Relaxed structures: W3MoO12

Biaxial strain was applied to W3MoO12 in the (001) plane. Positive strain is tensile. The atoms and the rest of the lattice relaxed, so that the only stress is the imposed one.

W3MoO12 (P4/mmm), -1% biaxial strain in the (001) plane, relaxed in PBEsol (Quantum ESPRESSO):
{"group": "P4/mmm", "cell": {"a": 7.53, "c": 3.809}, "sites": [["Mo", "1a", 0, 0, 0], ["O", "1b", 0, 0, 0.5], ["O", "1d", 0.5, 0.5, 0.5], ["O", "2e", 0, 0.5, 0.5], ["O", "4l", 0, 0.2491, 0], ["O", "4n", 0.25, 0.5, 0], ["W", "1c", 0.5, 0.5, 0], ["W", "2f", 0, 0.5, 0]]}

W3MoO12 (P4/mmm), -0.5% biaxial strain in the (001) plane, relaxed in PBEsol (Quantum ESPRESSO):
{"group": "P4/mmm", "cell": {"a": 7.568, "c": 3.806}, "sites": [["Mo", "1a", 0, 0, 0], ["O", "1b", 0, 0, 0.5], ["O", "1d", 0.5, 0.5, 0.5], ["O", "2e", 0, 0.5, 0.5], ["O", "4l", 0, 0.2492, 0], ["O", "4n", 0.25, 0.5, 0], ["W", "1c", 0.5, 0.5, 0], ["W", "2f", 0, 0.5, 0]]}

W3MoO12 (P4/mmm), +0.5% biaxial strain in the (001) plane, relaxed in PBEsol (Quantum ESPRESSO):
{"group": "P4/mmm", "cell": {"a": 7.644, "c": 3.8}, "sites": [["Mo", "1a", 0, 0, 0], ["O", "1b", 0, 0, 0.5], ["O", "1d", 0.5, 0.5, 0.5], ["O", "2e", 0, 0.5, 0.5], ["O", "4l", 0, 0.2493, 0], ["O", "4n", 0.25, 0.5, 0], ["W", "1c", 0.5, 0.5, 0], ["W", "2f", 0, 0.5, 0]]}

W3MoO12 (P4/mmm), +1% biaxial strain in the (001) plane, relaxed in PBEsol (Quantum ESPRESSO):
{"group": "P4/mmm", "cell": {"a": 7.682, "c": 3.798}, "sites": [["Mo", "1a", 0, 0, 0], ["O", "1b", 0, 0, 0.5], ["O", "1d", 0.5, 0.5, 0.5], ["O", "2e", 0, 0.5, 0.5], ["O", "4l", 0, 0.2494, 0], ["O", "4n", 0.25, 0.5, 0], ["W", "1c", 0.5, 0.5, 0], ["W", "2f", 0, 0.5, 0]]}

W3MoO12 (P4/mmm), +1% biaxial strain in the (001) plane, other dimensions held, relaxed in PBEsol (Quantum ESPRESSO):
{"group": "P4/mmm", "cell": {"a": 7.682, "c": 3.803}, "sites": [["Mo", "1a", 0, 0, 0], ["O", "1b", 0, 0, 0.5], ["O", "1d", 0.5, 0.5, 0.5], ["O", "2e", 0, 0.5, 0.5], ["O", "4l", 0, 0.2494, 0], ["O", "4n", 0.25, 0.5, 0], ["W", "1c", 0.5, 0.5, 0], ["W", "2f", 0, 0.5, 0]]}
